Relaxed structures: WCo3

In WCo3, one W atom in 6 was replaced by Na, Mg or Sn. All runs used one cell of 24 atoms, in which the atoms and the lattice relaxed.

Na substituting for W in WCo3 (P63/mmc), 1 in 6, spin-polarized, relaxed in PBEsol:
{"group": "R32", "cell": {"a": 8.746, "c": 12.177}, "sites": [["Co", "9d", 0, 0.5057, 0], ["Co", "9e", 0, 0.8294, 0.5], ["Co", "18f", 0.0013, 0.8245, 0.1693], ["Co", "18f", 0.0047, 0.5082, 0.333], ["Na", "3a", 0, 0, 0], ["W", "6c", 0, 0, 0.3299], ["W", "9e", 0, 0.3353, 0.5]]}

Mg substituting for W in WCo3 (P63/mmc), 1 in 6, spin-polarized, relaxed in PBEsol:
{"group": "R32", "cell": {"a": 8.734, "c": 12.159}, "sites": [["Co", "9d", 0, 0.8288, 0], ["Co", "9e", 0, 0.5058, 0.5], ["Co", "18f", 0.0008, 0.8255, 0.6685], ["Co", "18f", 0.0033, 0.5073, 0.8331], ["Mg", "3b", 0, 0, 0.5], ["W", "6c", 0, 0, 0.1695], ["W", "9d", 0, 0.3346, 0]]}

Sn substituting for W in WCo3 (P63/mmc), 1 in 6, spin-polarized, relaxed in PBEsol:
{"group": "R32", "cell": {"a": 8.77, "c": 12.199}, "sites": [["Co", "9d", 0, 0.5054, 0], ["Co", "9e", 0, 0.8285, 0.5], ["Co", "18f", 0.0004, 0.8252, 0.1693], ["Co", "18f", 0.0058, 0.5079, 0.333], ["Sn", "3a", 0, 0, 0], ["W", "6c", 0, 0, 0.3321], ["W", "9e", 0, 0.3324, 0.5]]}
